Relaxed structures: GaIn4As3Sb2

In GaIn4As3Sb2, every Sb atom was replaced by P or Bi. Each began in the structure of GaIn4As3Sb2, and the atoms and the lattice relaxed within its symmetry.

GaIn4As3Sb2 (R3m), relaxed in vdW-DF2 (VASP):
{"group": "R3m", "cell": {"a": 4.587, "c": 56.11}, "sites": [["As", "3a", 0, 0, 0.0471], ["As", "3a", 0, 0, 0.6487], ["As", "3a", 0, 0, 0.8516], ["Ga", "3a", 0, 0, 0.6028], ["In", "3a", 0, 0, 0.2009], ["In", "3a", 0, 0, 0.3961], ["In", "3a", 0, 0, 0.8026], ["In", "3a", 0, 0, 0.9977], ["Sb", "3a", 0, 0, 0.2536], ["Sb", "3a", 0, 0, 0.4489]]}

GaIn4As3Sb2 (R3m), relaxed in HSEsol (our DFT code):
{"group": "R3m", "cell": {"a": 4.34, "c": 53.204}, "sites": [["As", "3a", 0, 0, 0.0472], ["As", "3a", 0, 0, 0.6488], ["As", "3a", 0, 0, 0.8515], ["Ga", "3a", 0, 0, 0.6029], ["In", "3a", 0, 0, 0.2007], ["In", "3a", 0, 0, 0.3964], ["In", "3a", 0, 0, 0.8024], ["In", "3a", 0, 0, 0.9979], ["Sb", "3a", 0, 0, 0.2534], ["Sb", "3a", 0, 0, 0.4488]]}

GaIn4As3Sb2 (R3m), relaxed in HSE06 (our DFT code):
{"group": "R3m", "cell": {"a": 4.385, "c": 53.817}, "sites": [["As", "3a", 0, 0, 0.1485], ["As", "3a", 0, 0, 0.3512], ["As", "3a", 0, 0, 0.9529], ["Ga", "3a", 0, 0, 0.3971], ["In", "3a", 0, 0, 0.0021], ["In", "3a", 0, 0, 0.1975], ["In", "3a", 0, 0, 0.6037], ["In", "3a", 0, 0, 0.7993], ["Sb", "3a", 0, 0, 0.5512], ["Sb", "3a", 0, 0, 0.7466]]}

GaIn4As3P2 (R3m), relaxed in r2SCAN (our DFT code):
{"group": "R3m", "cell": {"a": 4.199, "c": 51.607}, "sites": [["As", "3a", 0, 0, 0.149], ["As", "3a", 0, 0, 0.3536], ["As", "3a", 0, 0, 0.951], ["Ga", "3a", 0, 0, 0.4011], ["In", "3a", 0, 0, 0.0019], ["In", "3a", 0, 0, 0.2], ["In", "3a", 0, 0, 0.5992], ["In", "3a", 0, 0, 0.7972], ["P", "3a", 0, 0, 0.5497], ["P", "3a", 0, 0, 0.7475]]}

GaIn4As3P2 (R3m), relaxed in PBEsol (our DFT code):
{"group": "R3m", "cell": {"a": 4.184, "c": 51.415}, "sites": [["As", "3a", 0, 0, 0.0491], ["As", "3a", 0, 0, 0.6464], ["As", "3a", 0, 0, 0.851], ["Ga", "3a", 0, 0, 0.5987], ["In", "3a", 0, 0, 0.2029], ["In", "3a", 0, 0, 0.4009], ["In", "3a", 0, 0, 0.8], ["In", "3a", 0, 0, 0.9981], ["P", "3a", 0, 0, 0.2526], ["P", "3a", 0, 0, 0.4504]]}

GaIn4As3P2 (R3m), relaxed in vdW-DF2 (VASP):
{"group": "R3m", "cell": {"a": 4.373, "c": 53.66}, "sites": [["As", "3a", 0, 0, 0.0493], ["As", "3a", 0, 0, 0.6465], ["As", "3a", 0, 0, 0.851], ["Ga", "3a", 0, 0, 0.5987], ["In", "3a", 0, 0, 0.2028], ["In", "3a", 0, 0, 0.4011], ["In", "3a", 0, 0, 0.7999], ["In", "3a", 0, 0, 0.9981], ["P", "3a", 0, 0, 0.2523], ["P", "3a", 0, 0, 0.4504]]}

GaIn4As3P2 (R3m), relaxed in HSEsol (our DFT code):
{"group": "R3m", "cell": {"a": 4.159, "c": 51.129}, "sites": [["As", "3a", 0, 0, 0.149], ["As", "3a", 0, 0, 0.3535], ["As", "3a", 0, 0, 0.9509], ["Ga", "3a", 0, 0, 0.4011], ["In", "3a", 0, 0, 0.0019], ["In", "3a", 0, 0, 0.2], ["In", "3a", 0, 0, 0.5991], ["In", "3a", 0, 0, 0.7972], ["P", "3a", 0, 0, 0.5497], ["P", "3a", 0, 0, 0.7475]]}

GaIn4As3P2 (R3m), relaxed in HSE06 (our DFT code):
{"group": "R3m", "cell": {"a": 4.198, "c": 51.626}, "sites": [["As", "3a", 0, 0, 0.0491], ["As", "3a", 0, 0, 0.6465], ["As", "3a", 0, 0, 0.851], ["Ga", "3a", 0, 0, 0.5989], ["In", "3a", 0, 0, 0.2028], ["In", "3a", 0, 0, 0.4009], ["In", "3a", 0, 0, 0.7999], ["In", "3a", 0, 0, 0.9981], ["P", "3a", 0, 0, 0.2524], ["P", "3a", 0, 0, 0.4503]]}

GaIn4As3Bi2 (R3m), relaxed in PBEsol (our DFT code):
{"group": "R3m", "cell": {"a": 4.423, "c": 54.324}, "sites": [["As", "3a", 0, 0, 0.0464], ["As", "3a", 0, 0, 0.6495], ["As", "3a", 0, 0, 0.852], ["Bi", "3a", 0, 0, 0.2538], ["Bi", "3a", 0, 0, 0.448], ["Ga", "3a", 0, 0, 0.6042], ["In", "3a", 0, 0, 0.2004], ["In", "3a", 0, 0, 0.3945], ["In", "3a", 0, 0, 0.8037], ["In", "3a", 0, 0, 0.9975]]}

GaIn4As3Bi2 (R3m), relaxed in vdW-DF2 (VASP):
{"group": "R3m", "cell": {"a": 4.648, "c": 57.165}, "sites": [["As", "3a", 0, 0, 0.1481], ["As", "3a", 0, 0, 0.3507], ["As", "3a", 0, 0, 0.9536], ["Bi", "3a", 0, 0, 0.5519], ["Bi", "3a", 0, 0, 0.7462], ["Ga", "3a", 0, 0, 0.3958], ["In", "3a", 0, 0, 0.0023], ["In", "3a", 0, 0, 0.1962], ["In", "3a", 0, 0, 0.6056], ["In", "3a", 0, 0, 0.7996]]}

GaIn4As3Bi2 (R3m), relaxed in HSEsol (our DFT code):
{"group": "R3m", "cell": {"a": 4.391, "c": 53.946}, "sites": [["As", "3a", 0, 0, 0.0465], ["As", "3a", 0, 0, 0.6495], ["As", "3a", 0, 0, 0.8518], ["Bi", "3a", 0, 0, 0.2537], ["Bi", "3a", 0, 0, 0.4481], ["Ga", "3a", 0, 0, 0.6042], ["In", "3a", 0, 0, 0.2004], ["In", "3a", 0, 0, 0.3948], ["In", "3a", 0, 0, 0.8034], ["In", "3a", 0, 0, 0.9977]]}

GaIn4As3Bi2 (R3m), relaxed in HSE06 (our DFT code):
{"group": "R3m", "cell": {"a": 4.438, "c": 54.562}, "sites": [["As", "3a", 0, 0, 0.1483], ["As", "3a", 0, 0, 0.3506], ["As", "3a", 0, 0, 0.9535], ["Bi", "3a", 0, 0, 0.5519], ["Bi", "3a", 0, 0, 0.7463], ["Ga", "3a", 0, 0, 0.3958], ["In", "3a", 0, 0, 0.0023], ["In", "3a", 0, 0, 0.1966], ["In", "3a", 0, 0, 0.6052], ["In", "3a", 0, 0, 0.7997]]}

GaIn4As3Bi2 (R3m), held on the lattice of GaIn4As3Sb2, relaxed in r2SCAN (our DFT code):
{"group": "R3m", "cell": {"a": 4.387, "c": 53.814}, "sites": [["As", "3a", 0, 0, 0.148], ["As", "3a", 0, 0, 0.3505], ["As", "3a", 0, 0, 0.9536], ["Bi", "3a", 0, 0, 0.5521], ["Bi", "3a", 0, 0, 0.7461], ["Ga", "3a", 0, 0, 0.3958], ["In", "3a", 0, 0, 0.0025], ["In", "3a", 0, 0, 0.1963], ["In", "3a", 0, 0, 0.6056], ["In", "3a", 0, 0, 0.7995]]}

GaIn4As3Bi2 (R3m), held on the lattice of GaIn4As3Sb2, relaxed in PBEsol (our DFT code):
{"group": "R3m", "cell": {"a": 4.369, "c": 53.575}, "sites": [["As", "3a", 0, 0, 0.0465], ["As", "3a", 0, 0, 0.6495], ["As", "3a", 0, 0, 0.8522], ["Bi", "3a", 0, 0, 0.2538], ["Bi", "3a", 0, 0, 0.4478], ["Ga", "3a", 0, 0, 0.6042], ["In", "3a", 0, 0, 0.2004], ["In", "3a", 0, 0, 0.3944], ["In", "3a", 0, 0, 0.8037], ["In", "3a", 0, 0, 0.9975]]}

GaIn4As3Bi2 (R3m), held on the lattice of GaIn4As3Sb2, relaxed in vdW-DF2 (VASP):
{"group": "R3m", "cell": {"a": 4.587, "c": 56.11}, "sites": [["As", "3a", 0, 0, 0.0465], ["As", "3a", 0, 0, 0.6495], ["As", "3a", 0, 0, 0.8521], ["Bi", "3a", 0, 0, 0.2539], ["Bi", "3a", 0, 0, 0.4479], ["Ga", "3a", 0, 0, 0.6041], ["In", "3a", 0, 0, 0.2005], ["In", "3a", 0, 0, 0.3943], ["In", "3a", 0, 0, 0.8037], ["In", "3a", 0, 0, 0.9976]]}

GaIn4As3Bi2 (R3m), held on the lattice of GaIn4As3Sb2, relaxed in HSEsol (our DFT code):
{"group": "R3m", "cell": {"a": 4.34, "c": 53.188}, "sites": [["As", "3a", 0, 0, 0.1481], ["As", "3a", 0, 0, 0.3505], ["As", "3a", 0, 0, 0.9534], ["Bi", "3a", 0, 0, 0.552], ["Bi", "3a", 0, 0, 0.7463], ["Ga", "3a", 0, 0, 0.3959], ["In", "3a", 0, 0, 0.0023], ["In", "3a", 0, 0, 0.1966], ["In", "3a", 0, 0, 0.6052], ["In", "3a", 0, 0, 0.7997]]}

GaIn4As3Bi2 (R3m), held on the lattice of GaIn4As3Sb2, relaxed in HSE06 (our DFT code):
{"group": "R3m", "cell": {"a": 4.385, "c": 53.817}, "sites": [["As", "3a", 0, 0, 0.0466], ["As", "3a", 0, 0, 0.6495], ["As", "3a", 0, 0, 0.8518], ["Bi", "3a", 0, 0, 0.2537], ["Bi", "3a", 0, 0, 0.4481], ["Ga", "3a", 0, 0, 0.6041], ["In", "3a", 0, 0, 0.2003], ["In", "3a", 0, 0, 0.3948], ["In", "3a", 0, 0, 0.8034], ["In", "3a", 0, 0, 0.9977]]}
